Relaxed structures: CdZnS2

Biaxial strain was applied to CdZnS2 in the (0001) plane. Positive strain is tensile. Indices refer to the conventional cell of the ordered crystal (R3m). The atoms and the rest of the lattice relaxed, so that the only stress is the imposed one.

CdZnS2 (R3m), -1% biaxial strain in the (0001) plane, relaxed in PBE (GPAW):
{"group": "R3m", "cell": {"a": 3.964, "c": 19.957}, "sites": [["Cd", "3a", 0, 0, 0.5024], ["S", "3a", 0, 0, 0.1175], ["S", "3a", 0, 0, 0.6299], ["Zn", "3a", 0, 0, 0.0001]]}

CdZnS2 (R3m), -2% biaxial strain in the (0001) plane, relaxed in PBE (GPAW):
{"group": "R3m", "cell": {"a": 3.924, "c": 20.099}, "sites": [["Cd", "3a", 0, 0, 0.5031], ["S", "3a", 0, 0, 0.1169], ["S", "3a", 0, 0, 0.6295], ["Zn", "3a", 0, 0, 0.0005]]}

CdZnS2 (R3m), -3% biaxial strain in the (0001) plane, relaxed in PBE (GPAW):
{"group": "R3m", "cell": {"a": 3.884, "c": 20.242}, "sites": [["Cd", "3a", 0, 0, 0.5039], ["S", "3a", 0, 0, 0.1163], ["S", "3a", 0, 0, 0.629], ["Zn", "3a", 0, 0, 0.0009]]}

CdZnS2 (R3m), -3% biaxial strain in the (0001) plane, other dimensions held, relaxed in PBE (GPAW):
{"group": "R3m", "cell": {"a": 3.884, "c": 19.818}, "sites": [["Cd", "3a", 0, 0, 0.5034], ["S", "3a", 0, 0, 0.1168], ["S", "3a", 0, 0, 0.6297], ["Zn", "3a", 0, 0, 0.0002]]}
